Relaxed structures: MgYAg

One point defect at a time was put into MgYAg: Mg vacancy; Y vacancy; Ag-on-Y antisite. The perfect cell has 27 atoms. Its lattice was held, and the atoms relaxed.

MgYAg (P31m), relaxed in r2SCAN:
{"group": "P31m", "cell": {"a": 7.706, "c": 4.106}, "sites": [["Ag", "1a", 0, 0, 0.5002], ["Ag", "2b", "1/3", "2/3", 0.0003], ["Mg", "3c", 0, 0.2452, 0], ["Y", "3c", 0, 0.5869, 0.4998]]}

MgYAg (P31m), relaxed in PBEsol:
{"group": "P31m", "cell": {"a": 7.62, "c": 4.069}, "sites": [["Ag", "1a", 0, 0, 0.4997], ["Ag", "2b", "1/3", "2/3", 0.9998], ["Mg", "3c", 0, 0.753, 0], ["Y", "3c", 0, 0.4129, 0.5003]]}

A neutral Mg vacancy in MgYAg (P31m), 27-atom cell, relaxed in r2SCAN:
26
Lattice="7.7064 0 4.1063 -3.8532 6.6739 4.1063 -3.8532 -6.6739 4.1063" pbc="T T T"
Ag -0.04 -0.068 2.165
Mg 1.931 0.051 4.104
Mg -0.921 1.698 4.104
Ag -0.05 -0.086 6.04
Y 1.579 -2.762 6.107
Y -3.181 -0.014 6.107
Y 1.592 2.758 6.138
Y -2.234 -3.87 6.156
Y 4.543 -0.021 6.176
Y -2.29 3.924 6.176
Ag 0.039 -4.417 8.218
Ag 3.75 -2.261 8.208
Ag -3.845 -2.174 8.218
Mg -0.929 -1.61 8.241
Mg 1.857 0.013 8.152
Mg -0.918 1.615 8.152
Ag -3.833 2.117 8.208
Ag 3.848 2.223 8.213
Ag 0.001 4.444 8.213
Mg 2.913 5.046 8.19
Mg 2.93 -5.059 8.276
Mg -5.846 0.008 8.276
Y 1.584 -2.731 10.301
Y -3.158 0.006 10.301
Ag 0.024 0.041 10.27
Y 1.604 2.777 10.288

A neutral Mg vacancy in MgYAg (P31m), 27-atom cell, relaxed in PBEsol:
26
Lattice="7.6199 0 4.0689 -3.8099 6.599 4.0689 -3.8099 -6.599 4.0689" pbc="T T T"
Ag -0.039 -0.068 2.144
Mg 1.92 0.043 4.066
Mg -0.922 1.684 4.066
Y 1.557 -2.736 6.047
Ag -0.057 -0.098 5.98
Y -3.148 -0.02 6.047
Y -2.2 -3.81 6.091
Y 4.498 -0.028 6.128
Y 1.573 2.725 6.079
Y -2.273 3.881 6.128
Ag 0.035 -4.374 8.147
Ag -3.805 -2.156 8.147
Ag 3.71 -2.23 8.131
Mg 1.844 0.015 8.075
Mg -0.909 1.605 8.075
Ag -3.787 2.098 8.131
Ag 3.799 2.201 8.136
Ag 0.007 4.391 8.136
Mg 2.874 4.978 8.114
Mg 2.89 -4.989 8.203
Mg -0.927 -1.605 8.169
Mg -5.765 0.008 8.203
Y 1.564 -2.698 10.205
Y -3.119 0.005 10.205
Ag 0.026 0.045 10.179
Y 1.593 2.76 10.205

A neutral Y vacancy in MgYAg (P31m), 27-atom cell, relaxed in r2SCAN:
26
Lattice="7.7064 0 4.1063 -3.8532 6.6739 4.1063 -3.8532 -6.6739 4.1063" pbc="T T T"
Ag -0.104 -0.18 2.166
Mg 1.934 0.069 4.015
Mg -0.907 1.709 4.015
Mg -1.057 -1.831 4.283
Ag 0.013 0.023 6.043
Y 1.678 -2.793 6.142
Y -3.258 0.057 6.142
Y 4.496 -0.026 6.183
Y 1.613 2.794 6.183
Y -2.27 3.881 6.183
Mg -0.98 -1.698 8.04
Ag 0.065 -4.442 8.242
Ag -3.88 -2.165 8.242
Ag 3.811 -2.226 8.218
Mg 1.84 -0.001 8.16
Mg -0.921 1.593 8.16
Ag -3.833 2.188 8.218
Ag 3.866 2.249 8.178
Ag 0.015 4.473 8.178
Mg 2.922 5.061 8.223
Mg 2.98 -5.016 8.366
Mg -5.834 0.073 8.366
Y 1.581 2.738 10.175
Y 1.505 -2.651 10.263
Y -3.048 -0.022 10.263
Ag 0.035 0.061 10.297

A neutral Y vacancy in MgYAg (P31m), 27-atom cell, relaxed in PBEsol:
26
Lattice="7.6199 0 4.0689 -3.8099 6.599 4.0689 -3.8099 -6.599 4.0689" pbc="T T T"
Ag -0.138 -0.239 2.176
Mg 1.932 0.086 3.947
Mg -0.892 1.716 3.947
Mg -1.075 -1.863 4.306
Ag 0.022 0.038 5.967
Y 1.671 -2.758 6.083
Y 4.436 -0.041 6.127
Y -3.224 0.068 6.083
Y 1.598 2.768 6.106
Y -2.254 3.821 6.127
Mg -0.98 -1.698 7.935
Mg 1.828 0.009 8.079
Mg -0.906 1.588 8.079
Ag 3.818 2.223 8.088
Ag 0.016 4.418 8.088
Mg 2.88 4.988 8.135
Ag 0.081 -4.389 8.16
Ag 3.755 -2.199 8.161
Ag -3.842 -2.125 8.16
Ag -3.782 2.153 8.161
Mg 2.957 -4.95 8.327
Mg -5.765 0.086 8.327
Y 1.568 2.716 10.09
Y 1.483 -2.599 10.171
Y -2.992 -0.015 10.171
Ag 0.041 0.071 10.208

A neutral Ag-on-Y antisite in MgYAg (P31m), 27-atom cell, relaxed in r2SCAN:
27
Lattice="7.7064 0 4.1063 -3.8532 6.6739 4.1063 -3.8532 -6.6739 4.1063" pbc="T T T"
Ag -0.058 -0.101 2.125
Mg 1.919 0.102 4.015
Mg -0.872 1.713 4.015
Ag 3.868 -2.197 4.094
Ag -3.837 2.251 4.094
Ag -0.044 -4.459 4.182
Ag -3.839 -2.267 4.182
Mg -1.022 -1.77 4.284
Y 1.662 -2.741 6.141
Y -3.205 0.069 6.141
Ag 0.045 0.079 6.09
Ag -2.349 -4.068 6.16
Y 4.495 -0.019 6.19
Y 1.628 2.82 6.183
Y -2.264 3.884 6.19
Mg -0.987 -1.709 8.01
Ag -0.003 -4.427 8.152
Ag -3.833 -2.217 8.152
Mg 1.871 -0.008 8.195
Mg -0.943 1.616 8.195
Mg 2.92 5.058 8.239
Mg 2.963 -5.021 8.324
Mg -5.83 0.056 8.324
Y 1.579 2.736 10.221
Y 1.527 -2.703 10.254
Y -3.105 -0.029 10.254
Ag 0.004 0.007 10.273

A neutral Ag-on-Y antisite in MgYAg (P31m), 27-atom cell, relaxed in PBEsol:
27
Lattice="7.6199 0 4.0689 -3.8099 6.599 4.0689 -3.8099 -6.599 4.0689" pbc="T T T"
Ag -0.072 -0.125 2.113
Mg 1.911 0.106 3.97
Mg -0.864 1.708 3.97
Ag -0.038 -4.41 4.157
Ag -3.8 -2.238 4.157
Mg -1.023 -1.771 4.273
Ag 0.048 0.084 6.035
Ag -2.329 -4.034 6.109
Y 1.649 -2.7 6.089
Y 4.443 -0.027 6.133
Y -3.163 0.078 6.089
Y 1.61 2.789 6.111
Y -2.245 3.834 6.133
Mg -0.987 -1.709 7.921
Ag 0.009 -4.381 8.07
Ag -3.799 -2.183 8.07
Mg 1.867 0.001 8.122
Mg -0.933 1.617 8.122
Ag 3.824 2.224 8.119
Ag 0.014 4.424 8.119
Mg 2.879 4.986 8.152
Mg 2.932 -4.955 8.256
Mg -5.757 0.062 8.256
Y 1.567 2.714 10.134
Y 1.508 -2.668 10.157
Y -3.065 -0.028 10.157
Ag 0.004 0.006 10.175
